Relaxed structures: SnSi2

Films of SnSi2 with (100) faces were cut to different thicknesses. Hydrogen caps every broken bond. The in-plane lattice was held at the bulk's, and all atoms relaxed.

The (100) surface of SnSi2 (I-4m2), 4.1 Å film, hydrogen-capped, relaxed in r2SCAN (VASP):
24
Lattice="4.1068 0 0 0 17.5077 0 0 0 17.8445" pbc="T T F"
H 0 6.266 6.335
H 0 0.493 6.585
H 2.053 9.612 6.574
H 2.053 3.849 6.718
H 0 12.288 6.821
H 2.053 15.334 6.828
Sn 0 7.229 7.759
Si 2.053 8.745 7.787
Sn 0 1.503 7.976
Si 2.053 3.021 7.957
Si 0 13.179 8.019
Si 2.053 14.434 8.018
Si 2.053 4.425 9.825
Si 0 5.68 9.826
Sn 2.053 10.257 9.869
Si 0 11.775 9.887
Sn 2.053 15.983 10.085
Si 0 17.499 10.058
H 2.053 3.534 11.024
H 0 6.58 11.017
H 0 12.603 11.127
H 0 0.858 11.271
H 2.053 9.247 11.26
H 2.053 15.02 11.51

The (100) surface of SnSi2 (I-4m2), 4.1 Å film, hydrogen-capped, relaxed in PBEsol (VASP):
24
Lattice="4.1007 0 0 0 17.4296 0 0 0 17.8445" pbc="T T F"
H 0 6.221 6.335
H 0 0.478 6.584
H 2.05 9.581 6.565
H 2.05 3.847 6.709
H 0 12.216 6.807
H 2.05 15.29 6.82
Sn 0 7.193 7.76
Si 2.05 8.705 7.789
Sn 0 1.494 7.977
Si 2.05 3.008 7.959
Si 0 13.121 8.014
Si 2.05 14.373 8.016
Si 2.05 4.406 9.83
Si 0 5.658 9.828
Sn 2.05 10.209 9.868
Si 0 11.722 9.886
Sn 2.05 15.907 10.084
Si 0 17.42 10.055
H 2.05 3.501 11.037
H 0 6.575 11.025
H 0 12.562 11.135
H 0 0.866 11.28
H 2.05 9.193 11.261
H 2.05 14.936 11.509

The (100) surface of SnSi2 (I-4m2), 6.1 Å film, hydrogen-capped, relaxed in r2SCAN (VASP):
30
Lattice="4.1068 0 0 0 17.5077 0 0 0 19.8918" pbc="T T F"
H 0 0.662 6.444
H 0 6.258 6.439
H 2.053 9.594 6.634
H 2.053 15.199 6.65
H 2.053 3.988 6.833
H 0 12.139 6.85
Sn 0 1.562 7.91
Sn 0 7.232 7.858
Si 2.053 8.753 7.866
Si 2.053 14.369 7.891
Si 2.053 3.082 8.018
Si 0 13.113 7.983
Si 2.053 4.414 9.946
Si 0 5.696 9.946
Sn 2.053 10.281 9.946
Si 0 11.831 9.946
Sn 2.053 15.949 9.946
Si 0 17.487 9.946
Si 2.053 3.082 11.873
Si 0 13.113 11.909
Sn 0 1.562 11.982
Sn 0 7.232 12.034
Si 2.053 8.753 12.026
Si 2.053 14.369 12.001
H 0 12.139 13.042
H 2.053 3.988 13.059
H 2.053 15.199 13.242
H 2.053 9.594 13.258
H 0 0.662 13.448
H 0 6.258 13.453

The (100) surface of SnSi2 (I-4m2), 6.1 Å film, hydrogen-capped, relaxed in PBEsol (VASP):
30
Lattice="4.1007 0 0 0 17.4296 0 0 0 19.8918" pbc="T T F"
H 0 0.648 6.443
H 0 6.214 6.442
H 2.05 9.569 6.628
H 2.05 15.153 6.644
H 2.05 3.985 6.824
H 0 12.062 6.842
Sn 0 1.552 7.913
Sn 0 7.2 7.861
Si 2.05 8.716 7.869
Si 2.05 14.305 7.89
Si 2.05 3.067 8.02
Si 0 13.054 7.98
Si 2.05 4.397 9.946
Si 0 5.674 9.946
Sn 2.05 10.236 9.946
Si 0 11.78 9.946
Sn 2.05 15.87 9.946
Si 0 17.405 9.946
Si 2.05 3.067 11.872
Si 0 13.054 11.912
Sn 0 1.552 11.979
Sn 0 7.2 12.031
Si 2.05 8.716 12.023
Si 2.05 14.305 12.002
H 2.05 3.985 13.068
H 0 12.062 13.05
H 2.05 15.153 13.248
H 2.05 9.569 13.264
H 0 0.648 13.449
H 0 6.214 13.449

The (100) surface of SnSi2 (I-4m2), 8.2 Å film, hydrogen-capped, relaxed in r2SCAN (VASP):
36
Lattice="4.1068 0 0 0 17.5077 0 0 0 21.9391" pbc="T T F"
H 0 0.772 6.345
H 0 6.31 6.432
H 2.053 15.038 6.594
H 2.053 9.639 6.675
H 2.053 4.074 6.854
H 0 12.004 6.958
Sn 0 1.62 7.842
Sn 0 7.26 7.868
Si 2.053 8.782 7.896
Si 2.053 14.276 7.878
Si 2.053 3.133 8.013
Si 0 13.031 8.044
Si 0 17.492 9.834
Sn 2.053 15.953 9.854
Si 2.053 4.428 9.969
Si 0 5.714 9.951
Sn 2.053 10.262 10.014
Si 0 11.818 10.055
Sn 0 1.508 11.925
Si 2.053 3.064 11.885
Si 0 13.182 11.97
Si 2.053 14.468 11.988
Sn 0 7.199 12.086
Si 2.053 8.738 12.105
Si 2.053 4.277 13.895
Si 0 11.887 13.927
Si 0 0.028 14.043
Si 0 5.523 14.061
Sn 2.053 10.374 14.098
Sn 2.053 16.014 14.071
H 2.053 3.25 14.982
H 0 12.828 15.085
H 0 0.885 15.264
H 0 6.284 15.345
H 2.053 15.064 15.507
H 2.053 9.526 15.595

The (100) surface of SnSi2 (I-4m2), 8.2 Å film, hydrogen-capped, relaxed in PBEsol (VASP):
36
Lattice="4.1007 0 0 0 17.4296 0 0 0 21.9391" pbc="T T F"
H 0 0.757 6.348
H 0 6.263 6.437
H 2.05 14.993 6.59
H 2.05 9.611 6.67
H 2.05 4.075 6.848
H 0 11.929 6.951
Sn 0 1.612 7.847
Sn 0 7.224 7.873
Si 2.05 8.742 7.9
Si 2.05 14.214 7.881
Si 2.05 3.12 8.016
Si 0 12.972 8.044
Si 0 17.414 9.837
Sn 2.05 15.88 9.857
Si 2.05 4.411 9.972
Si 0 5.69 9.954
Sn 2.05 10.214 10.016
Si 0 11.764 10.055
Sn 0 1.499 11.923
Si 2.05 3.049 11.884
Si 0 13.126 11.967
Si 2.05 14.404 11.985
Sn 0 7.165 12.082
Si 2.05 8.699 12.102
Si 2.05 4.258 13.896
Si 0 11.835 13.923
Si 0 0.027 14.039
Si 0 5.5 14.058
Sn 2.05 10.327 14.092
Sn 2.05 15.939 14.066
H 2.05 3.215 14.988
H 0 12.79 15.091
H 0 0.896 15.269
H 0 6.278 15.349
H 2.05 14.978 15.502
H 2.05 9.472 15.591
